Relaxed structures: Hf2TiSnS8

One point defect at a time was put into Hf2TiSnS8: S vacancy (site 4 of 8); Sn-on-Hf antisite (site 2 of 2); H interstitial. The perfect cell has 36 atoms. Its lattice was held, and the atoms relaxed.

Hf2TiSnS8 (P3m1), relaxed in r2SCAN+rVV10:
{"group": "P3m1", "cell": {"a": 3.59, "c": 23.46}, "sites": [["Hf", "1a", 0, 0, 0.2514], ["Hf", "1a", 0, 0, 0.5033], ["S", "1b", "1/3", "2/3", 0.1893], ["S", "1b", "1/3", "2/3", 0.4412], ["S", "1b", "1/3", "2/3", 0.6921], ["S", "1b", "1/3", "2/3", 0.9331], ["S", "1c", "2/3", "1/3", 0.06], ["S", "1c", "2/3", "1/3", 0.3134], ["S", "1c", "2/3", "1/3", 0.5653], ["S", "1c", "2/3", "1/3", 0.8056], ["Sn", "1a", 0, 0, 0.9966], ["Ti", "1a", 0, 0, 0.7488]]}

A neutral S vacancy (site 4 of 8) in Hf2TiSnS8 (P3m1), 36-atom cell, spin-polarized, relaxed in r2SCAN+D3(BJ):
{"group": "P31m", "cell": {"a": 6.22, "c": 23.376}, "sites": [["Hf", "3c", 0, 0.3333, 0.2511], ["Hf", "3c", 0, 0.3334, 0.5033], ["S", "1a", 0, 0, 0.189], ["S", "1a", 0, 0, 0.4412], ["S", "1a", 0, 0, 0.933], ["S", "2b", "1/3", "2/3", 0.189], ["S", "2b", "1/3", "2/3", 0.4413], ["S", "2b", "1/3", "2/3", 0.6909], ["S", "2b", "1/3", "2/3", 0.9326], ["S", "3c", 0, 0.6665, 0.0599], ["S", "3c", 0, 0.6667, 0.3133], ["S", "3c", 0, 0.6671, 0.5656], ["S", "3c", 0, 0.703, 0.8031], ["Sn", "3c", 0, 0.3336, 0.9963], ["Ti", "3c", 0, 0.3945, 0.7532]]}

A neutral S vacancy (site 4 of 8) in Hf2TiSnS8 (P3m1), 36-atom cell, spin-polarized, relaxed in rVV10:
{"group": "P31m", "cell": {"a": 6.3, "c": 23.276}, "sites": [["Hf", "3c", 0, 0.3333, 0.2511], ["Hf", "3c", 0, 0.3334, 0.5032], ["S", "1a", 0, 0, 0.188], ["S", "1a", 0, 0, 0.4403], ["S", "1a", 0, 0, 0.9314], ["S", "2b", "1/3", "2/3", 0.188], ["S", "2b", "1/3", "2/3", 0.4403], ["S", "2b", "1/3", "2/3", 0.6899], ["S", "2b", "1/3", "2/3", 0.9309], ["S", "3c", 0, 0.6666, 0.062], ["S", "3c", 0, 0.6667, 0.3143], ["S", "3c", 0, 0.6673, 0.5666], ["S", "3c", 0, 0.7034, 0.8034], ["Sn", "3c", 0, 0.3336, 0.9967], ["Ti", "3c", 0, 0.3958, 0.7528]]}

A neutral S vacancy (site 4 of 8) in Hf2TiSnS8 (P3m1), 36-atom cell, spin-polarized, relaxed in r2SCAN+rVV10:
{"group": "P31m", "cell": {"a": 6.218, "c": 23.46}, "sites": [["Hf", "3c", 0, 0.3333, 0.2512], ["Hf", "3c", 0, 0.3334, 0.5028], ["S", "1a", 0, 0, 0.1891], ["S", "1a", 0, 0, 0.4409], ["S", "1a", 0, 0, 0.9336], ["S", "2b", "1/3", "2/3", 0.1891], ["S", "2b", "1/3", "2/3", 0.4409], ["S", "2b", "1/3", "2/3", 0.6909], ["S", "2b", "1/3", "2/3", 0.9332], ["S", "3c", 0, 0.6665, 0.0603], ["S", "3c", 0, 0.6667, 0.3133], ["S", "3c", 0, 0.667, 0.565], ["S", "3c", 0, 0.7025, 0.8031], ["Sn", "3c", 0, 0.3335, 0.9968], ["Ti", "3c", 0, 0.3942, 0.7531]]}

A neutral Sn-on-Hf antisite (site 2 of 2) in Hf2TiSnS8 (P3m1), 36-atom cell, relaxed in r2SCAN+D3(BJ):
{"group": "P31m", "cell": {"a": 6.22, "c": 23.376}, "sites": [["Hf", "1a", 0, 0, 0.5045], ["Hf", "2b", "1/3", "2/3", 0.2511], ["Hf", "2b", "1/3", "2/3", 0.5046], ["S", "3c", 0, 0.3332, 0.5667], ["S", "3c", 0, 0.3334, 0.8057], ["S", "3c", 0, 0.3337, 0.0587], ["S", "3c", 0, 0.3361, 0.3142], ["S", "3c", 0, 0.6643, 0.1882], ["S", "3c", 0, 0.6664, 0.4424], ["S", "3c", 0, 0.6667, 0.6923], ["S", "3c", 0, 0.6669, 0.9317], ["Sn", "1a", 0, 0, 0.2514], ["Sn", "1a", 0, 0, 0.9953], ["Sn", "2b", "1/3", "2/3", 0.9951], ["Ti", "1a", 0, 0, 0.749], ["Ti", "2b", "1/3", "2/3", 0.749]]}

A neutral Sn-on-Hf antisite (site 2 of 2) in Hf2TiSnS8 (P3m1), 36-atom cell, relaxed in rVV10:
{"group": "P31m", "cell": {"a": 6.3, "c": 23.276}, "sites": [["Hf", "1a", 0, 0, 0.5042], ["Hf", "2b", "1/3", "2/3", 0.251], ["Hf", "2b", "1/3", "2/3", 0.5043], ["S", "3c", 0, 0.3332, 0.5674], ["S", "3c", 0, 0.3333, 0.8068], ["S", "3c", 0, 0.3338, 0.0609], ["S", "3c", 0, 0.339, 0.3155], ["S", "3c", 0, 0.6615, 0.1867], ["S", "3c", 0, 0.6664, 0.4412], ["S", "3c", 0, 0.6667, 0.6916], ["S", "3c", 0, 0.6669, 0.93], ["Sn", "1a", 0, 0, 0.2514], ["Sn", "1a", 0, 0, 0.9955], ["Sn", "2b", "1/3", "2/3", 0.9954], ["Ti", "1a", 0, 0, 0.749], ["Ti", "2b", "1/3", "2/3", 0.7492]]}

A neutral Sn-on-Hf antisite (site 2 of 2) in Hf2TiSnS8 (P3m1), 36-atom cell, relaxed in r2SCAN+rVV10:
{"group": "P31m", "cell": {"a": 6.218, "c": 23.46}, "sites": [["Hf", "1a", 0, 0, 0.5041], ["Hf", "2b", "1/3", "2/3", 0.2513], ["Hf", "2b", "1/3", "2/3", 0.5042], ["S", "3c", 0, 0.3332, 0.5663], ["S", "3c", 0, 0.3333, 0.8056], ["S", "3c", 0, 0.3337, 0.059], ["S", "3c", 0, 0.3361, 0.3143], ["S", "3c", 0, 0.6642, 0.1885], ["S", "3c", 0, 0.6665, 0.4422], ["S", "3c", 0, 0.6667, 0.6921], ["S", "3c", 0, 0.6669, 0.9321], ["Sn", "1a", 0, 0, 0.2515], ["Sn", "1a", 0, 0, 0.9957], ["Sn", "2b", "1/3", "2/3", 0.9955], ["Ti", "1a", 0, 0, 0.7488], ["Ti", "2b", "1/3", "2/3", 0.7488]]}

A neutral H interstitial in Hf2TiSnS8 (P3m1), 36-atom cell, relaxed in r2SCAN+D3(BJ):
37
Lattice="0 -6.22 0 -5.3867 3.11 0 0 0 -23.376" pbc="T T T"
Sn -0.03 -0.073 -23.28
Sn -3.585 -0.009 -23.28
Sn -1.688 -3.22 -23.091
S -1.823 -1.034 -21.771
S -3.649 2.023 -21.771
S -5.295 -1.138 -21.735
S -3.595 -2.125 -18.832
S -0.005 -2.121 -18.839
S -1.804 0.985 -18.84
Ti -1.803 -3.161 -17.509
Ti -0.007 -0.051 -17.498
Ti -3.599 -0.05 -17.498
S -0.008 -4.197 -16.178
S -1.803 -1.088 -16.177
S -3.597 2.024 -16.176
S -3.614 -2.107 -13.23
S -0.023 -2.107 -13.23
S -1.818 1.003 -13.23
Hf -1.818 -3.143 -11.782
Hf -3.614 -0.033 -11.782
Hf -0.023 -0.033 -11.782
S -0.023 -4.18 -10.325
S -1.819 -1.07 -10.324
S -3.614 2.04 -10.324
S -3.631 -2.094 -7.339
S -0.041 -2.1 -7.34
S -1.83 1.02 -7.34
Hf -1.845 -3.125 -5.89
Hf -3.623 -0.015 -5.897
Hf -0.04 -0.03 -5.897
S -0.039 -4.168 -4.43
S -1.836 -1.056 -4.429
S -3.633 2.053 -4.429
H -4.54 -1.573 -2.387
S -3.635 -2.095 -1.487
S -0.014 -2.12 -1.382
S -1.803 1 -1.382

A neutral H interstitial in Hf2TiSnS8 (P3m1), 36-atom cell, relaxed in r2SCAN+rVV10:
37
Lattice="0 -6.2182 0 -5.3851 3.1091 0 0 0 -23.4605" pbc="T T T"
Sn -0.028 -0.074 -23.372
Sn -3.582 -0.011 -23.372
Sn -1.685 -3.22 -23.18
S -1.821 -1.034 -21.857
S -3.647 2.022 -21.857
S -5.291 -1.139 -21.822
S -3.594 -2.122 -18.896
S -0.005 -2.119 -18.902
S -1.803 0.988 -18.902
Ti -1.802 -3.155 -17.565
Ti -3.597 -0.046 -17.559
Ti -0.008 -0.047 -17.557
S -0.007 -4.194 -16.232
S -1.802 -1.085 -16.231
S -3.596 2.026 -16.23
S -3.613 -2.107 -13.267
S -0.023 -2.107 -13.267
S -1.818 1.002 -13.267
Hf -1.818 -3.144 -11.816
Hf -3.613 -0.034 -11.816
Hf -0.023 -0.034 -11.816
S -0.023 -4.18 -10.356
S -1.818 -1.071 -10.355
S -3.613 2.038 -10.355
S -3.632 -2.094 -7.37
S -0.042 -2.1 -7.37
S -1.832 1.019 -7.37
Hf -1.846 -3.125 -5.918
Hf -3.624 -0.016 -5.924
Hf -0.042 -0.031 -5.924
S -0.041 -4.167 -4.455
S -1.837 -1.056 -4.453
S -3.633 2.051 -4.453
H -4.542 -1.571 -2.397
S -3.633 -2.096 -1.5
S -0.015 -2.124 -1.392
S -1.8 1.003 -1.392
